Relaxed structures: HfPt

In HfPt, every Hf atom was replaced by Sc, Ti or Zr. Each began in the structure of HfPt, and the atoms and the lattice relaxed within its symmetry.

HfPt (Pm-3m), unstable to distortion according to a learned potential, relaxed in PBE (GPAW):
{"group": "Pm-3m", "cell": {"a": 3.335}, "sites": [["Hf", "1a", 0, 0, 0], ["Pt", "1b", 0.5, 0.5, 0.5]]}

HfPt (Pm-3m), unstable to distortion according to a learned potential, relaxed in PW91 (VASP):
{"group": "Pm-3m", "cell": {"a": 3.334}, "sites": [["Hf", "1a", 0, 0, 0], ["Pt", "1b", 0.5, 0.5, 0.5]]}

HfPt (Pm-3m), unstable to distortion according to a learned potential, relaxed in r2SCAN+rVV10 (VASP):
{"group": "Pm-3m", "cell": {"a": 3.303}, "sites": [["Hf", "1a", 0, 0, 0], ["Pt", "1b", 0.5, 0.5, 0.5]]}

ScPt (Pm-3m), relaxed in PW91 (VASP):
{"group": "Pm-3m", "cell": {"a": 3.305}, "sites": [["Pt", "1b", 0.5, 0.5, 0.5], ["Sc", "1a", 0, 0, 0]]}

ScPt (Pm-3m), relaxed in r2SCAN+rVV10 (VASP):
{"group": "Pm-3m", "cell": {"a": 3.278}, "sites": [["Pt", "1b", 0.5, 0.5, 0.5], ["Sc", "1a", 0, 0, 0]]}

TiPt (Pm-3m), unstable to distortion according to a learned potential, relaxed in PW91 (VASP):
{"group": "Pm-3m", "cell": {"a": 3.182}, "sites": [["Pt", "1b", 0.5, 0.5, 0.5], ["Ti", "1a", 0, 0, 0]]}

ZrPt (Pm-3m), unstable to distortion according to a learned potential, relaxed in PBE (GPAW):
{"group": "Pm-3m", "cell": {"a": 3.351}, "sites": [["Pt", "1b", 0.5, 0.5, 0.5], ["Zr", "1a", 0, 0, 0]]}

ZrPt (Pm-3m), unstable to distortion according to a learned potential, relaxed in PW91 (VASP):
{"group": "Pm-3m", "cell": {"a": 3.359}, "sites": [["Pt", "1b", 0.5, 0.5, 0.5], ["Zr", "1a", 0, 0, 0]]}

ZrPt (Pm-3m), unstable to distortion according to a learned potential, relaxed in r2SCAN+rVV10 (VASP):
{"group": "Pm-3m", "cell": {"a": 3.335}, "sites": [["Pt", "1b", 0.5, 0.5, 0.5], ["Zr", "1a", 0, 0, 0]]}

TiPt (Pm-3m), held on the lattice of HfPt, spin-polarized, relaxed in PBE (GPAW):
{"group": "Pm-3m", "cell": {"a": 3.335}, "sites": [["Pt", "1b", 0.5, 0.5, 0.5], ["Ti", "1a", 0, 0, 0]]}

TiPt (Pm-3m), held on the lattice of HfPt, spin-polarized, relaxed in PW91 (VASP):
{"group": "Pm-3m", "cell": {"a": 3.334}, "sites": [["Pt", "1b", 0.5, 0.5, 0.5], ["Ti", "1a", 0, 0, 0]]}

TiPt (Pm-3m), held on the lattice of HfPt, spin-polarized, relaxed in r2SCAN+rVV10 (VASP) (doubtful):
{"group": "Pm-3m", "cell": {"a": 3.303}, "sites": [["Pt", "1b", 0.5, 0.5, 0.5], ["Ti", "1a", 0, 0, 0]]}
